Tetragonal Hf3ZrCu4 from first principles

This crystal was derived from Hf3TaMn4 (P4/mmm) by replacing Mn by Cu, then replacing Ta by Zr.

How was it computed?
PBEsol: plane-wave DFT (VASP), gave the structure
MACE-MPA-0: machine-learned potential, relaxed for itself
HLE17: meta-GGA DFT (VASP), at the PBEsol geometry
r2SCAN: meta-GGA DFT (VASP), relaxed for itself

Computing times, on virtual CPUs of a shared Intel Xeon server
Method | k-points | One run
PBEsol (VASP) | 11×11×3 | 3.9 min on 6 CPUs
HLE17 (VASP) | 11×11×3 | 43 min on 6 CPUs
r2SCAN (VASP) | 11×11×3 | 3.8 min on 16 CPUs
MACE-MPA-0 | n/a | under 1 s on 1 CPU
One run is the wall time to compute the 8-atom cell from scratch, at fixed geometry with those k-points, plus any analysis of its bands, orbitals and charges, which differs between methods.

A machine-learned potential finds that this structure, once disturbed, distorts and gains at least 5 meV per atom. In a related crystal, the spin moment per atom still moved on a denser k-mesh. HLE17 is the meta-GGA TPSS with its exchange raised by a quarter and its correlation halved, for band gaps. The density of states is a broadened average over interpolated bands, and can be 20% or more from the value at the Fermi level itself. The spins were started parallel, and another order may lie lower.

Where are the atoms?
The crystal is tetragonal (P4/mmm). Its primitive cell in extended XYZ format, in Å:
8
Lattice="3.2113 0 0 0 3.2113 0 0 0 12.7214" pbc="T T T"
Cu 1.606 1.606 1.603
Cu 1.606 1.606 11.118
Cu 1.606 1.606 4.66
Cu 1.606 1.606 8.061
Hf 0 0 0
Hf 0 0 3.159
Hf 0 0 9.563
Zr 0 0 6.361

What is known of its stability?
At 0 K, MACE-MPA-0 finds it unstable, with imaginary vibration in a supercell of 32 atoms (down to 52i cm⁻¹).

What does the calculation predict?
Property | Method and value
Formation energy (eV/atom) | PBEsol gives −0.102, MACE-MPA-0 gives −0.108
Spin moment per atom (μB) | PBEsol gives 0.09, HLE17 gives 0.18, r2SCAN gives 0.36
Volume per atom (Å³) | PBEsol gives 16.40, MACE-MPA-0 gives 17.04
Bulk modulus (GPa) | MACE-MPA-0 gives 116
Density of states at E_F (states/eV per atom) | PBEsol gives 1.32, HLE17 gives 0.87, r2SCAN gives 0.65

It has no band gap in PBEsol, and the states at the Fermi level are mainly Hf d and Cu d.